Relaxed structures: La7Rh3

In La7Rh3, one Rh atom in 12 was replaced by Co, Ni or Ir. All runs used one cell of 40 atoms, in which the atoms and the lattice relaxed.

La7Rh3 (P63mc), relaxed in r2SCAN:
{"group": "P6_3mc", "cell": {"a": 10.097, "c": 6.649}, "sites": [["La", "2b", "1/3", "2/3", 0.0211], ["La", "6c", 0.0727, 0.5363, 0.4762], ["La", "6c", 0.1234, 0.2468, 0.7637], ["Rh", "6c", 0.1872, 0.3745, 0.2409]]}

La7Rh3 (P63mc), relaxed in PBEsol:
{"group": "P6_3mc", "cell": {"a": 9.921, "c": 6.497}, "sites": [["La", "2b", "1/3", "2/3", 0.0105], ["La", "6c", 0.0775, 0.5388, 0.484], ["La", "6c", 0.1232, 0.2465, 0.761], ["Rh", "6c", 0.1868, 0.3736, 0.2394]]}

Co substituting for Rh in La7Rh3 (P63mc), 1 in 12, relaxed in r2SCAN:
40
Lattice="10.0627 0.0009 0.0161 -5.0305 8.715 -0.0161 0.021 -0.0121 13.2971" pbc="T T T"
La 5.041 0.629 0.179
La 3.067 4.04 0.179
La 7.007 4.036 0.179
La -3.165 7.638 1.549
La 0.009 2.154 1.589
La 3.171 7.631 1.589
Rh 2.835 1.634 1.738
Rh 7.266 1.616 1.726
Rh 5.035 5.444 1.738
La 5.066 2.886 3.199
La 1.986 4.664 3.53
La -1.977 4.768 3.496
La -0.085 8.044 3.496
La 1.918 0.973 4.889
La 8.225 1.062 4.908
La 5.148 6.569 4.889
Co -2.237 7.102 4.899
Rh 0.004 3.269 5.088
Rh 2.203 7.078 5.088
La -0.052 5.841 6.468
La 5.057 0.626 6.797
La 3.081 4.032 6.8
La 7.019 4.023 6.797
La 0.011 2.144 8.191
La -3.15 7.629 8.214
La 3.181 7.634 8.191
Rh 2.843 1.632 8.376
Rh 7.261 1.618 8.374
Rh 5.04 5.438 8.376
La 5.05 2.895 9.841
La -1.967 4.682 10.114
La 1.982 4.666 10.138
La -0.006 8.079 10.114
La 1.873 1.078 11.547
La 8.22 1.065 11.55
La 5.035 6.555 11.547
Rh 0.017 3.264 11.709
Rh -2.212 7.087 11.657
Rh 2.214 7.07 11.709
La 0.029 5.794 13.156

Co substituting for Rh in La7Rh3 (P63mc), 1 in 12, relaxed in PBEsol:
40
Lattice="9.9349 0.0059 -0.0006 -4.9623 8.6068 0.0006 -0.0007 0.0004 12.8863" pbc="T T T"
La 4.969 0.624 0.145
La 3.04 3.987 0.146
La 6.916 3.997 0.145
La 0.01 2.141 1.519
La -3.115 7.54 1.492
La 3.123 7.534 1.519
Rh 2.803 1.615 1.714
Rh 7.175 1.599 1.677
Rh 4.975 5.378 1.714
La 5.005 2.852 3.152
La 1.967 4.606 3.397
La -1.94 4.703 3.377
La -0.071 7.941 3.377
La 1.885 0.982 4.721
La 8.101 1.065 4.72
La 5.065 6.489 4.721
Co -2.191 7.007 4.84
Rh -0.002 3.226 4.94
Rh 2.177 7.001 4.94
La -0.072 5.784 6.324
La 4.971 0.637 6.554
La 3.033 3.991 6.569
La 6.906 3.989 6.554
La -0.006 2.136 7.92
La -3.113 7.539 7.937
La 3.12 7.55 7.92
Rh 2.791 1.621 8.132
Rh 7.139 1.62 8.139
Rh 4.964 5.385 8.132
La 4.961 2.878 9.59
La -1.952 4.629 9.79
La 1.93 4.627 9.792
La -0.012 7.988 9.79
La 1.84 1.078 11.161
La 8.091 1.07 11.161
La 4.959 6.48 11.161
Rh -2.191 7.007 11.345
Rh 0.001 3.234 11.37
Rh 2.172 6.995 11.37
La 0.01 5.736 12.811

Ni substituting for Rh in La7Rh3 (P63mc), 1 in 12, spin-polarized, relaxed in PBEsol (doubtful):
40
Lattice="9.9393 0.0175 0.0209 -4.9545 8.6165 -0.0209 0.0266 -0.0153 12.8893" pbc="T T T"
La 4.968 0.636 0.147
La 6.918 4.014 0.147
La 3.042 4 0.162
La 0.009 2.144 1.508
La -3.107 7.55 1.459
La 3.132 7.555 1.508
Rh 2.806 1.618 1.731
Rh 7.183 1.609 1.678
Rh 4.986 5.395 1.731
La 5.017 2.859 3.162
La 1.966 4.621 3.397
La -1.929 4.672 3.353
La -0.026 7.968 3.353
La 1.87 1.051 4.709
La 8.105 1.077 4.743
La 5.009 6.489 4.709
Rh -0.003 3.239 4.923
Ni -2.152 6.998 4.919
Rh 2.178 7.017 4.923
La -0.022 5.768 6.35
La 4.995 0.639 6.56
La 3.069 3.984 6.574
La 6.929 3.988 6.56
La 0.019 2.129 7.928
La -3.084 7.537 7.918
La 3.151 7.553 7.928
Rh 2.822 1.613 8.131
Rh 4.999 5.384 8.131
Rh 7.172 1.615 8.151
La 5.008 2.865 9.603
La -1.911 4.634 9.77
La 1.975 4.616 9.816
La 0.016 7.973 9.77
La 1.87 1.069 11.16
La 8.114 1.071 11.185
La 4.994 6.48 11.16
Rh -2.163 7.005 11.332
Rh 0.037 3.224 11.366
Rh 2.211 6.99 11.366
La 0.032 5.738 12.811

Ir substituting for Rh in La7Rh3 (P63mc), 1 in 12, relaxed in r2SCAN:
40
Lattice="10.0896 0.0072 0.0034 -5.0386 8.7415 -0.0034 0.0044 -0.0025 13.3003" pbc="T T T"
La 5.058 0.644 0.16
La 7.022 4.046 0.16
La 3.072 4.059 0.162
La 0.004 2.151 1.565
La -3.158 7.656 1.579
La 3.191 7.67 1.565
Rh 2.836 1.639 1.718
Rh 7.27 1.635 1.725
Rh 5.05 5.473 1.718
La 5.051 2.916 3.184
La -1.972 4.697 3.49
La 1.982 4.688 3.48
La -0.003 8.108 3.49
La 1.868 1.079 4.894
La 8.212 1.091 4.902
La 5.051 6.592 4.894
Rh 0 3.267 5.048
Rh 2.222 7.115 5.048
Ir -2.211 7.109 5.073
La -0.002 5.834 6.507
La 5.036 0.636 6.815
La 3.072 4.059 6.808
La 7.018 4.069 6.815
La 0.005 2.15 8.22
La -3.147 7.65 8.19
La 3.192 7.669 8.22
Rh 7.265 1.638 8.383
Rh 2.83 1.652 8.372
Rh 5.035 5.472 8.372
La 5.058 2.912 9.839
La -1.967 4.7 10.137
La 1.994 4.681 10.132
La -0.003 8.103 10.137
La 1.87 1.08 11.541
La 8.23 1.081 11.545
La 5.051 6.59 11.541
Rh 0.01 3.273 11.7
Rh -2.213 7.11 11.685
Rh 2.221 7.104 11.7
La 0.007 5.829 13.156

Ir substituting for Rh in La7Rh3 (P63mc), 1 in 12, relaxed in PBEsol:
40
Lattice="9.9671 0.0027 0.0001 -4.9812 8.6331 -0.0001 0.0001 0 12.8966" pbc="T T T"
La 4.989 0.635 0.131
La 3.033 4.006 0.138
La 6.93 3.998 0.131
La -0.001 2.133 1.494
La -3.118 7.557 1.505
La 3.138 7.57 1.494
Rh 2.802 1.618 1.688
Rh 7.173 1.616 1.7
Rh 4.985 5.4 1.688
La 4.985 2.879 3.136
La -1.949 4.634 3.364
La 1.95 4.631 3.355
La -0.002 8.007 3.364
La 1.847 1.072 4.72
La 8.102 1.08 4.728
La 4.981 6.5 4.72
Rh 0 3.228 4.916
Rh 2.19 7.021 4.916
Ir -2.179 7.015 4.958
La 0.004 5.755 6.363
La 4.97 0.627 6.588
La 3.036 4.004 6.583
La 6.928 4.018 6.588
La 0.003 2.135 7.948
La -3.114 7.555 7.924
La 3.138 7.566 7.948
Rh 2.799 1.632 8.148
Rh 7.171 1.617 8.148
Rh 4.973 5.396 8.148
La 4.99 2.876 9.594
La -1.944 4.639 9.81
La 1.963 4.624 9.809
La -0.004 8 9.81
La 1.851 1.072 11.166
La 8.115 1.072 11.168
La 4.983 6.497 11.166
Rh 0.002 3.235 11.37
Rh -2.187 7.02 11.367
Rh 2.185 7.016 11.37
La -0.003 5.759 12.81
